Relaxed structures: CoC6N6H3

In CoC6N6H3, every Co atom was replaced by Rh or Ir. Each began in the structure of CoC6N6H3, and the atoms and the lattice relaxed within its symmetry.

CoC6N6H3 (P-31m), relaxed in HSE06 (our DFT code):
{"group": "P-31m", "cell": {"a": 6.51, "c": 5.531}, "sites": [["C", "6k", 0, 0.2352, 0.1978], ["Co", "1a", 0, 0, 0], ["H", "3g", 0, 0.5, 0.5], ["N", "6k", 0, 0.3742, 0.3257]]}

CoC6N6H3 (P-31m), relaxed in PBEsol (Quantum ESPRESSO):
{"group": "P-31m", "cell": {"a": 6.449, "c": 5.546}, "sites": [["C", "6k", 0, 0.2326, 0.1945], ["Co", "1a", 0, 0, 0], ["H", "3g", 0, 0.5, 0.5], ["N", "6k", 0, 0.3752, 0.3236]]}

RhC6N6H3 (P-31m), relaxed in PBEsol (Quantum ESPRESSO):
{"group": "P-31m", "cell": {"a": 6.688, "c": 5.698}, "sites": [["C", "6k", 0, 0.2409, 0.2039], ["H", "3g", 0, 0.5, 0.5], ["N", "6k", 0, 0.3777, 0.3304], ["Rh", "1a", 0, 0, 0]]}

RhC6N6H3 (P-31m), relaxed in r2SCAN (our DFT code):
{"group": "P-31m", "cell": {"a": 6.603, "c": 5.772}, "sites": [["C", "6k", 0, 0.2453, 0.2036], ["H", "3g", 0, 0.5, 0.5], ["N", "6k", 0, 0.3813, 0.3289], ["Rh", "1a", 0, 0, 0]]}

IrC6N6H3 (P-31m), unstable to distortion according to a learned potential, relaxed in PBEsol (Quantum ESPRESSO):
{"group": "P-31m", "cell": {"a": 6.721, "c": 5.693}, "sites": [["C", "6k", 0, 0.2413, 0.2049], ["H", "3g", 0, 0.5, 0.5], ["Ir", "1a", 0, 0, 0], ["N", "6k", 0, 0.3781, 0.3305]]}

IrC6N6H3 (P-31m), unstable to distortion according to a learned potential, relaxed in r2SCAN (our DFT code):
{"group": "P-31m", "cell": {"a": 6.626, "c": 5.761}, "sites": [["C", "6k", 0, 0.2455, 0.2043], ["H", "3g", 0, 0.5, 0.5], ["Ir", "1a", 0, 0, 0], ["N", "6k", 0, 0.3819, 0.3286]]}

RhC6N6H3 (P-31m), held on the lattice of CoC6N6H3, relaxed in HSE06 (our DFT code):
{"group": "P-31m", "cell": {"a": 6.51, "c": 5.532}, "sites": [["C", "6k", 0, 0.2493, 0.1993], ["H", "3g", 0, 0.5, 0.5], ["N", "6k", 0, 0.3943, 0.316], ["Rh", "1a", 0, 0, 0]]}

RhC6N6H3 (P-31m), held on the lattice of CoC6N6H3, relaxed in PBEsol (Quantum ESPRESSO):
{"group": "P-31m", "cell": {"a": 6.449, "c": 5.546}, "sites": [["C", "6k", 0, 0.2513, 0.1961], ["H", "3g", 0, 0.5, 0.5], ["N", "6k", 0, 0.4031, 0.3084], ["Rh", "1a", 0, 0, 0]]}

RhC6N6H3 (P-31m), held on the lattice of CoC6N6H3, relaxed in r2SCAN (our DFT code):
{"group": "P-31m", "cell": {"a": 6.405, "c": 5.6}, "sites": [["C", "6k", 0, 0.2538, 0.1973], ["H", "3g", 0, 0.5, 0.5], ["N", "6k", 0, 0.4037, 0.31], ["Rh", "1a", 0, 0, 0]]}
